CdGeO2 (Pnma)

This crystal was modelled from SnGeO2 (Pmn21; itself made from SnO by substitution) by replacing Sn by Cd.

Structure relaxed by rev-vdW-DF2 in the program VASP. Also run on that structure: the hybrid HSE06@PBE (GPAW) and r2SCAN+rVV10 (VASP).

Computing times, on virtual CPUs of a shared Intel Xeon server
Method | k-points | One run
rev-vdW-DF2 (VASP) | 5×5×2 | not given
r2SCAN+rVV10 (VASP) | 5×5×2 | not given
HSE06@PBE (GPAW) | 3×3×1 | 1.7 min on 4 CPUs
One run is the wall time to compute the 16-atom cell from scratch, at fixed geometry with those k-points, plus any analysis of its bands, orbitals and charges, which differs between methods.

The cell's proportions changed by 90% as it relaxed. A machine-learned potential finds that this structure, once disturbed, distorts and gains at least 168 meV per atom.

Orthorhombic, Pnma (No. 62), with a = 6.765 Å, b = 4.637 Å, c = 7.720 Å
O 4c (0.169, 1/4, 0.971), 4c (0.064, 1/4, 0.398)
Ge 4c (0.079, 3/4, 0.382)
Cd 4c (0.401, 1/4, 0.365)

Cd has 5 O at 2.21 to 2.50 Å; Ge has 4 O at 1.84 to 2.32 Å.

Property | Method and value
Band gap (eV) | rev-vdW-DF2 gives 1.67, HSE06@PBE gives 2.61, r2SCAN+rVV10 gives 2.07
Formation energy (eV/atom) | rev-vdW-DF2 gives −1.130
Volume per atom (Å³) | rev-vdW-DF2 gives 15.14

In rev-vdW-DF2 the gap is indirect; the valence edge is mainly O p, Ge s and Ge p.